Relaxed structures: Bi2Te2Se

The amount of I in Bi2Te2Se was varied, by putting it in place of one Te atom (site 2 of 3) in cells of 20 and 10 atoms. In each cell the atoms and the lattice relaxed.

Bi2Te2Se (P2/m), relaxed in PBE+D3(BJ) (GPAW):
{"group": "P2/m", "cell": {"a": 7.437, "b": 4.301, "c": 10.198, "beta": 103.23}, "sites": [["Bi", "2m", 0.3938, 0, 0.2063], ["Bi", "2n", 0.0963, 0.5, 0.7903], ["Se", "2n", 0.2827, 0.5, 0.3598], ["Te", "1a", 0, 0, 0], ["Te", "1e", 0.5, 0.5, 0], ["Te", "2m", 0.2149, 0, 0.6149]]}

I substituting for Te (site 2 of 3) in Bi2Te2Se (P2/m), 12.5% I, relaxed in PBE+D3(BJ) (GPAW):
{"group": "C2/m", "cell": {"a": 15.157, "b": 8.664, "c": 11.078, "beta": 117.61}, "sites": [["Bi", "4i", 0.0946, 0.5, 0.7971], ["Bi", "4i", 0.0957, 0, 0.7855], ["Bi", "8j", 0.1582, 0.2564, 0.2188], ["I", "2a", 0, 0, 0], ["Se", "8j", 0.0372, 0.2505, 0.3577], ["Te", "2b", 0, 0.5, 0], ["Te", "4e", 0.25, 0.25, 0], ["Te", "4i", 0.1973, 0, 0.6065], ["Te", "4i", 0.1986, 0.5, 0.6147]]}

I substituting for Te (site 2 of 3) in Bi2Te2Se (P2/m), 25% I, relaxed in PBE+D3(BJ) (GPAW):
10
Lattice="0 -4.2424 0 -7.8326 0 0.0708 2.6954 0 -9.8264" pbc="T T T"
Bi -2.56 0 -7.708
Bi 1.268 -2.121 -7.582
Se -3.89 -2.121 -6.28
Te -0.075 0 -5.933
Te -5.063 0 -3.823
Se -1.247 -2.121 -3.475
Bi -6.405 -2.121 -2.173
Bi -2.577 0 -2.048
Te -3.916 -2.121 0.035
I 0 0 0
